Relaxed structures: YWN3

Films of YWN3 with (010) faces were cut to different thicknesses. Each has the bulk's composition, and bare surfaces. Indices refer to the conventional cell of the ordered crystal (C2/m). The in-plane lattice was held at the bulk's, and all atoms relaxed.

YWN3 (C2/m), relaxed in r2SCAN+SOC:
{"group": "C2/m", "cell": {"a": 13.774, "b": 3.533, "c": 5.927, "beta": 93.2}, "sites": [["N", "4i", 0.0349, 0, 0.7201], ["N", "4i", 0.1157, 0.5, 0.1128], ["N", "4i", 0.1876, 0.5, 0.641], ["W", "4i", 0.0819, 0.5, 0.8144], ["Y", "4i", 0.1425, 0, 0.3754]]}

The (010) surface of YWN3 (C2/m), 3.6 Å film, relaxed in HSE06:
20
Lattice="5.9046 0.0085 0 -0.71 13.6845 0 0 0 14.7754" pbc="T T F"
N 1.437 5.379 5.234
N 3.758 8.314 5.234
Y 3.237 4.297 6.093
Y 1.958 9.395 6.093
W 0.723 5.841 6.759
N 4.687 5.853 6.794
N 0.508 7.84 6.794
W 4.472 7.851 6.759
N 3.785 2.194 6.979
N 1.409 11.499 6.979
N 1.764 4.656 7.797
N 3.43 9.037 7.797
N 0.863 0.997 7.982
W 4.827 1.009 8.016
W 0.368 12.684 8.016
N 4.332 12.696 7.982
Y 2.313 2.553 8.682
Y 2.882 11.14 8.682
N 4.113 1.472 9.542
N 1.082 12.221 9.542

The (010) surface of YWN3 (C2/m), 3.6 Å film, relaxed in PBEsol:
20
Lattice="5.882 0.0002 0 -0.7266 13.5218 0 0 0 14.7754" pbc="T T F"
N 1.441 5.301 5.215
N 3.714 8.221 5.215
Y 3.217 4.219 6.074
Y 1.938 9.303 6.074
W 0.726 5.782 6.753
N 4.67 5.753 6.789
W 4.429 7.74 6.753
N 0.485 7.769 6.789
N 3.737 2.156 6.981
N 1.418 11.365 6.981
N 1.782 4.605 7.794
N 3.374 8.917 7.794
N 0.848 1.008 7.986
W 4.793 0.979 8.022
W 0.363 12.543 8.022
N 4.307 12.514 7.986
Y 2.301 2.542 8.702
Y 2.854 10.98 8.702
N 4.078 1.46 9.561
N 1.078 12.062 9.561

The (010) surface of YWN3 (C2/m), 3.6 Å film, relaxed in r2SCAN:
20
Lattice="5.928 -0.008 0 -0.7509 13.7555 0 0 0 14.7754" pbc="T T F"
N 1.422 5.421 5.25
N 3.755 8.327 5.25
Y 3.231 4.325 6.098
Y 1.946 9.423 6.098
W 0.706 5.872 6.789
N 4.686 5.871 6.829
N 0.491 7.877 6.829
W 4.471 7.875 6.789
N 3.797 2.202 6.962
N 1.38 11.546 6.962
N 1.755 4.668 7.814
N 3.422 9.079 7.814
N 0.866 0.999 7.947
N 4.311 12.749 7.947
W 4.846 0.998 7.987
W 0.331 12.75 7.987
Y 2.321 2.545 8.678
Y 2.856 11.202 8.678
N 4.131 1.449 9.526
N 1.046 12.299 9.526

The (010) surface of YWN3 (C2/m), 3.6 Å film, relaxed in r2SCAN+SOC:
20
Lattice="5.9275 -0.0079 0 -0.7507 13.7531 0 0 0 14.7754" pbc="T T F"
N 1.42 5.421 5.252
N 3.756 8.324 5.252
Y 3.23 4.326 6.098
Y 1.947 9.419 6.098
W 0.705 5.871 6.791
N 4.686 5.871 6.833
N 0.491 7.874 6.833
W 4.472 7.874 6.791
N 3.799 2.201 6.96
N 1.378 11.544 6.96
N 1.753 4.668 7.815
N 3.423 9.077 7.815
N 0.867 0.998 7.942
N 4.31 12.748 7.942
W 4.847 0.997 7.984
W 0.33 12.748 7.984
Y 2.322 2.542 8.677
Y 2.854 11.203 8.677
N 4.132 1.447 9.523
N 1.045 12.298 9.523

The (010) surface of YWN3 (C2/m), 5.3 Å film, relaxed in HSE06:
30
Lattice="5.9046 0.0085 0 -0.71 13.6845 0 0 0 16.5507" pbc="T T F"
N 4.073 2.271 5.7
N 1.122 11.422 5.7
N 0.95 0.987 6.366
N 4.244 12.706 6.366
W 4.944 1.034 6.548
W 0.251 12.659 6.548
Y 3.493 5.163 6.618
Y 1.701 8.53 6.618
N 1.336 6.285 6.74
N 3.859 7.407 6.74
N 4.162 1.059 8.275
Y 2.089 1.884 8.275
N 2.195 4.088 8.275
N 4.949 4.85 8.275
W 0.837 5.416 8.275
W 4.358 8.277 8.275
N 0.245 8.843 8.275
N 2.999 9.604 8.275
Y 3.105 11.809 8.275
N 1.033 12.634 8.275
N 1.336 6.285 9.811
N 3.859 7.407 9.811
Y 3.493 5.163 9.933
Y 1.701 8.53 9.933
W 4.944 1.034 10.002
W 0.251 12.659 10.002
N 0.95 0.987 10.185
N 4.244 12.706 10.185
N 4.073 2.271 10.85
N 1.122 11.422 10.85

The (010) surface of YWN3 (C2/m), 5.3 Å film, relaxed in PBEsol:
30
Lattice="5.882 0.0002 0 -0.7266 13.5218 0 0 0 16.5507" pbc="T T F"
N 4.02 2.341 5.806
N 1.136 11.181 5.806
N 0.97 0.969 6.336
N 4.185 12.553 6.336
W 4.933 1.034 6.561
Y 3.47 5.036 6.616
Y 1.685 8.486 6.616
W 0.222 12.488 6.561
N 1.318 6.231 6.734
N 3.837 7.291 6.734
N 4.146 0.941 8.275
Y 2.097 1.833 8.275
N 2.177 4.02 8.275
N 4.91 4.745 8.275
W 0.822 5.356 8.275
W 4.334 8.166 8.275
N 0.246 8.777 8.275
N 2.978 9.502 8.275
Y 3.058 11.689 8.275
N 1.01 12.58 8.275
N 1.318 6.231 9.817
N 3.837 7.291 9.817
Y 3.47 5.036 9.935
Y 1.685 8.486 9.935
W 4.933 1.034 9.99
W 0.222 12.488 9.99
N 0.97 0.969 10.214
N 4.185 12.553 10.214
N 4.02 2.341 10.744
N 1.136 11.181 10.744

The (010) surface of YWN3 (C2/m), 5.3 Å film, relaxed in r2SCAN:
30
Lattice="5.928 -0.008 0 -0.7509 13.7555 0 0 0 16.5507" pbc="T T F"
N 4.07 2.285 5.742
N 1.107 11.462 5.742
N 0.956 0.991 6.356
N 4.221 12.756 6.356
W 4.966 1.02 6.552
Y 3.493 5.17 6.612
Y 1.684 8.578 6.612
W 0.212 12.728 6.552
N 1.319 6.319 6.739
N 3.858 7.429 6.739
N 4.179 1.005 8.275
Y 2.118 1.888 8.275
N 2.184 4.102 8.275
N 4.947 4.858 8.275
W 0.822 5.437 8.275
W 4.355 8.311 8.275
N 0.23 8.89 8.275
N 2.993 9.646 8.275
Y 3.059 11.859 8.275
N 0.998 12.743 8.275
N 1.319 6.319 9.812
N 3.858 7.429 9.812
Y 3.493 5.17 9.938
Y 1.684 8.578 9.938
W 4.966 1.02 9.999
W 0.212 12.728 9.999
N 0.956 0.991 10.194
N 4.221 12.756 10.194
N 4.07 2.285 10.808
N 1.107 11.462 10.808

The (010) surface of YWN3 (C2/m), 5.3 Å film, relaxed in r2SCAN+SOC:
30
Lattice="5.9275 -0.0079 0 -0.7507 13.7531 0 0 0 16.5507" pbc="T T F"
N 4.067 2.286 5.748
N 1.11 11.459 5.748
N 0.955 0.99 6.358
N 4.222 12.755 6.358
W 4.965 1.019 6.553
Y 3.493 5.169 6.612
Y 1.684 8.576 6.612
W 0.211 12.726 6.553
N 1.319 6.317 6.739
N 3.858 7.428 6.739
N 4.181 1.003 8.275
Y 2.121 1.889 8.275
N 2.183 4.102 8.275
N 4.948 4.858 8.275
W 0.822 5.436 8.275
W 4.355 8.309 8.275
N 0.229 8.888 8.275
N 2.994 9.644 8.275
Y 3.056 11.856 8.275
N 0.996 12.743 8.275
N 1.319 6.317 9.812
N 3.858 7.428 9.812
Y 3.493 5.169 9.938
Y 1.684 8.576 9.938
W 4.965 1.019 9.998
W 0.211 12.726 9.998
N 0.955 0.99 10.192
N 4.222 12.755 10.192
N 4.067 2.286 10.803
N 1.11 11.459 10.803

The (010) surface of YWN3 (C2/m), 7.1 Å film, relaxed in HSE06:
40
Lattice="5.9046 0.0085 0 -0.71 13.6845 0 0 0 18.3261" pbc="T T F"
N 3.845 2.217 6.223
N 1.35 11.476 6.223
N 0.853 1.04 6.526
Y 3.43 5.033 6.497
Y 1.764 8.66 6.497
N 4.342 12.653 6.526
N 1.323 6.319 6.553
N 3.872 7.374 6.553
W 4.889 0.941 6.858
W 0.306 12.752 6.858
N 2.053 4.112 8.022
W 0.771 5.441 8.03
W 4.423 8.252 8.03
N 3.142 9.581 8.022
N 4.907 4.936 8.123
N 0.287 8.757 8.123
Y 2.17 1.903 8.328
Y 3.025 11.789 8.328
N 4.23 0.663 8.599
N 0.965 13.03 8.599
N 1.32 6.188 9.727
N 3.875 7.505 9.727
Y 3.38 4.947 9.998
Y 1.815 8.746 9.998
N 0.642 1.914 10.203
N 4.552 11.779 10.203
W 4.778 1.41 10.296
N 3.497 2.739 10.304
N 1.698 10.954 10.304
W 0.416 12.283 10.296
W 0.661 5.91 11.468
W 4.534 7.783 11.468
N 4.227 0.531 11.773
Y 2.119 1.818 11.829
N 4.697 5.811 11.8
N 0.498 7.882 11.8
Y 3.075 11.875 11.829
N 0.968 13.162 11.773
N 1.705 4.634 12.103
N 3.49 9.059 12.103

The (010) surface of YWN3 (C2/m), 7.1 Å film, relaxed in PBEsol:
40
Lattice="5.882 0.0002 0 -0.7266 13.5218 0 0 0 18.3261" pbc="T T F"
N 3.818 2.264 6.265
N 1.338 11.258 6.265
N 0.868 1.031 6.499
Y 3.388 4.923 6.493
N 1.321 6.25 6.517
N 3.835 7.272 6.517
Y 1.768 8.598 6.493
N 4.288 12.491 6.499
W 4.874 0.938 6.852
W 0.282 12.584 6.852
W 0.752 5.427 8.031
W 4.403 8.095 8.031
N 2.014 4.068 8.052
N 4.853 4.919 8.133
N 0.302 8.603 8.133
N 3.141 9.454 8.052
Y 2.174 1.868 8.333
Y 2.981 11.654 8.333
N 4.208 0.618 8.584
N 0.947 12.904 8.584
N 1.31 6.144 9.743
N 3.845 7.378 9.743
Y 3.344 4.893 9.993
Y 1.811 8.629 9.993
N 0.666 1.842 10.193
N 4.49 11.68 10.193
W 4.767 1.334 10.295
N 3.504 2.693 10.274
N 1.651 10.829 10.274
W 0.389 12.188 10.295
W 0.645 5.823 11.474
W 4.51 7.699 11.474
N 4.198 0.511 11.809
Y 2.131 1.838 11.833
N 4.651 5.73 11.827
N 0.504 7.792 11.827
Y 3.024 11.684 11.833
N 0.958 13.011 11.809
N 1.701 4.497 12.061
N 3.454 9.025 12.061

The (010) surface of YWN3 (C2/m), 7.1 Å film, relaxed in r2SCAN:
40
Lattice="5.928 -0.008 0 -0.7509 13.7555 0 0 0 18.3261" pbc="T T F"
N 3.853 2.215 6.244
N 1.324 11.532 6.244
N 0.861 1.042 6.521
Y 3.431 5.047 6.496
Y 1.746 8.701 6.496
N 4.316 12.706 6.521
N 1.304 6.351 6.55
N 3.873 7.397 6.55
W 4.912 0.928 6.864
W 0.265 12.82 6.864
N 2.039 4.126 8.024
W 0.753 5.461 8.03
W 4.424 8.286 8.03
N 3.138 9.622 8.024
N 4.904 4.94 8.129
N 0.273 8.807 8.129
Y 2.186 1.912 8.315
Y 2.991 11.835 8.315
N 4.25 0.643 8.607
N 0.927 13.104 8.607
N 1.302 6.226 9.719
N 3.875 7.521 9.719
Y 3.367 4.958 10.011
Y 1.81 8.79 10.011
N 0.649 1.929 10.197
N 4.528 11.818 10.197
W 4.799 1.408 10.296
N 3.513 2.744 10.302
N 1.664 11.004 10.302
W 0.378 12.339 10.296
W 0.641 5.942 11.462
W 4.536 7.806 11.462
N 4.249 0.519 11.776
Y 2.122 1.823 11.83
N 4.692 5.828 11.806
N 0.485 7.92 11.806
Y 3.055 11.924 11.83
N 0.928 13.228 11.776
N 1.699 4.654 12.082
N 3.478 9.093 12.082

The (010) surface of YWN3 (C2/m), 7.1 Å film, relaxed in r2SCAN+SOC:
40
Lattice="5.9275 -0.0079 0 -0.7507 13.7531 0 0 0 18.3261" pbc="T T F"
N 3.85 2.21 6.247
N 1.327 11.535 6.247
N 0.86 1.04 6.522
Y 3.43 5.048 6.498
Y 1.747 8.697 6.498
N 4.316 12.705 6.522
N 1.304 6.349 6.551
N 3.873 7.397 6.551
W 4.912 0.926 6.866
W 0.265 12.819 6.866
N 2.039 4.126 8.025
W 0.752 5.46 8.03
W 4.424 8.285 8.03
N 3.138 9.619 8.025
N 4.904 4.939 8.129
N 0.272 8.807 8.129
Y 2.188 1.912 8.315
Y 2.989 11.833 8.315
N 4.251 0.641 8.609
N 0.925 13.104 8.609
N 1.301 6.227 9.717
N 3.876 7.518 9.717
Y 3.364 4.957 10.011
Y 1.813 8.789 10.011
N 0.648 1.93 10.198
N 4.529 11.815 10.198
W 4.8 1.409 10.296
N 3.513 2.743 10.301
N 1.664 11.003 10.301
W 0.377 12.336 10.296
W 0.64 5.943 11.46
W 4.536 7.802 11.46
N 4.248 0.52 11.775
Y 2.122 1.82 11.828
N 4.692 5.829 11.804
N 0.485 7.917 11.804
Y 3.054 11.925 11.828
N 0.929 13.225 11.775
N 1.702 4.658 12.079
N 3.474 9.087 12.079
